Trigonal HfTiNb2C2N2 from first principles

This crystal was derived from TiNbCN (P3m1; itself made from NbN by substitution) by making a 1 + 1 superlattice of Ti and Hf (0001) planes.

The geometry is from r2SCAN (VASP, 520 eV cutoff) under symmetry constraints. Single-point runs followed with AM05 (Quantum ESPRESSO). Values from LDA (VASP) and the machine-learned potential PET-OMAD-S follow a separate relaxation.

Computing times, on virtual CPUs of a shared server
Method | k-points | One run
r2SCAN (VASP) | 15×15×4 | not given
r2SCAN (GPAW) | 15×15×4 | 5.3 min on 8 CPUs
LDA (VASP) | 15×15×4 | not given
AM05 (Quantum ESPRESSO) | 15×15×4 | not given
r2SCAN+rVV10 (VASP) | 15×15×4 | not given
PET-OMAD-S | n/a | under 1 s on 1 CPU
One run is the wall time to compute the 8-atom cell from scratch, at fixed geometry with those k-points, plus any analysis of its bands, orbitals and charges, which differs between methods.

The density of states is a broadened average over interpolated bands, and can be 20% or more from the value at the Fermi level itself. The formation energy's elemental references include diamond-cubic C.

Trigonal, P3m1 (No. 156), with a = 3.073 Å, c = 10.698 Å
C 1a (0, 0, 0.9943), 1a (0, 0, 0.5050)
N 1a (0, 0, 0.2545), 1a (0, 0, 0.7455)
Hf 1c (2/3, 1/3, 0.1213)
Ti 1c (2/3, 1/3, 0.6215)
Nb 1b (1/3, 2/3, 0.3845), 1b (1/3, 2/3, 0.8734)

Formation energy (eV/atom): r2SCAN gives −1.210, LDA gives −1.277, PET-OMAD-S gives −1.167
Volume per atom (Å³): r2SCAN gives 10.94, LDA gives 10.53, PET-OMAD-S gives 10.70
Bulk modulus (GPa): PET-OMAD-S gives 262
Density of states within 0.4 eV of E_F (states/eV per atom): r2SCAN gives 0.23, LDA gives 0.27, AM05 gives 0.27

It has no band gap in r2SCAN, and the states at the Fermi level are mainly Nb d and Ti d.

At 0 K, PET-OMAD-S finds no imaginary vibration in a supercell of 32 atoms.